Crystal record: Pt7Ge3Si (P-6m2)

This crystal was derived from Ni7Ge3Si (P-6m2; itself made from Ni7Ge4 by substitution) by replacing Ni by Pt.

The geometry is from PBEsol (420 eV cutoff) under symmetry constraints. Values from the hybrid HSE06, the machine-learned potential SevenNet-l3i5 and r2SCAN follow a separate relaxation.

Computing times, on virtual CPUs of a shared Intel Xeon server
Method | k-points | One run
PBEsol | 10×10×3 | 2.8 min on 1 CPU
r2SCAN | 10×10×3 | 2 min on 1 CPU
HSE06 | 10×10×3 | 2 min on 12 CPUs
SevenNet-l3i5 | n/a | 1.4 s on 1 CPU
One run is the wall time to compute the 11-atom cell from scratch, at fixed geometry with those k-points, plus any analysis of its bands, orbitals and charges, which differs between methods.

A machine-learned potential finds that this structure, once disturbed, distorts and gains at least 88 meV per atom. HSE06 tends to make a metal's bands too wide and its moments too large, so a GGA is often nearer to measurement. The density of states is a broadened average over interpolated bands, and can be 20% or more from the value at the Fermi level itself.

{"space_group": "P-6m2 (No. 187)", "abc_angstrom": [4.101, 4.101, 11.818], "angles": [90, 90, 120], "sites": [["Si", "1b", 0, 0, 0.5], ["Pt", "2i", 0.6667, 0.3333, 0.3785], ["Pt", "2i", 0.6667, 0.3333, 0.1135], ["Pt", "1d", 0.3333, 0.6667, 0.5], ["Pt", "2g", 0, 0, 0.2625], ["Ge", "2h", 0.3333, 0.6667, 0.2059], ["Ge", "1a", 0, 0, 0]]}

Property | PBEsol | HSE06 | SevenNet-l3i5 | r2SCAN
Formation energy (eV/atom) | −0.332 | −0.444 | −0.361 | −0.300
Volume per atom (Å³) | 15.65 | 15.79 | 16.23 | 16.13
Density of states within 0.4 eV of E_F (states/eV per atom) | 0.41 | 0.25 | n/a | 0.33

It has no band gap in PBEsol. It has none in HSE06 either.

At 0 K, SevenNet-l3i5 finds it unstable, with imaginary vibration at the zone centre (down to 42i cm⁻¹).